Computed properties of V2CoC (R3m)

V2CoC was modelled from V2IrC (R3m) by replacing Ir by Co.

Method
Our DFT code relaxed the cell in r2SCAN, with our DFT code's soft PAW datasets, plane waves to 500 eV, Gaussian smearing of 0.1 eV. That geometry also served for PBEsol+SOC (VASP). A copy was also relaxed with PBEsol (our DFT code).

Computing times, on virtual CPUs of a shared AMD EPYC server
Method | k-points | One run
r2SCAN (our DFT code) | 15×15×15 | 2.8 min on 2 CPUs
PBEsol (our DFT code) | 15×15×15 | 2 min on 1 CPU
PBEsol+SOC (VASP) | 15×15×15 | not given
MS2 (VASP) | 15×15×15 | not given
r2SCAN-L (VASP) | 15×15×15 | not given
One run is the wall time to compute the 4-atom cell from scratch, at fixed geometry with those k-points, plus any analysis of its bands, orbitals and charges, which differs between methods.

r2SCAN tends to overstate a metal's moments. The formation energy's elemental references include diamond-cubic C. The density of states is a broadened average over interpolated bands, and can be 20% or more from the value at the Fermi level itself. Bulk V2CoC was computed with parallel spins. At its relaxed geometry under PBEsol, one antiparallel start ends within 15 meV per magnetic atom, so the true order is left open. That test may not hold for r2SCAN, which finds much larger moments.

Structure
{"space_group": "R3m (No. 160, hexagonal axes)", "abc_angstrom": [2.832, 2.832, 18.789], "angles": [90, 90, 120], "sites": [["C", "3a", 0, 0, 0.6088], ["V", "3a", 0, 0, 0.0026], ["V", "3a", 0, 0, 0.2141], ["Co", "3a", 0, 0, 0.4409]]}

Stability
At 0 K, r2SCAN finds no imaginary vibration at the zone centre.

Properties
Property | Method and value
Formation energy (eV/atom) | r2SCAN gives −0.284, PBEsol gives −0.302
Spin moment per atom (μB) | r2SCAN gives 0.25, PBEsol gives 0.09, PBEsol+SOC gives 0.11
Volume per atom (Å³) | r2SCAN gives 10.88, PBEsol gives 10.47
Density of states at E_F (states/eV per atom) | r2SCAN gives 0.74, PBEsol gives 0.84, PBEsol+SOC gives 0.88

It has no band gap in r2SCAN, and the states at the Fermi level are mainly V d and Co d. RPA@PBEsol in the program VASP has no result, as its orbitals don't keep the cell's spin state.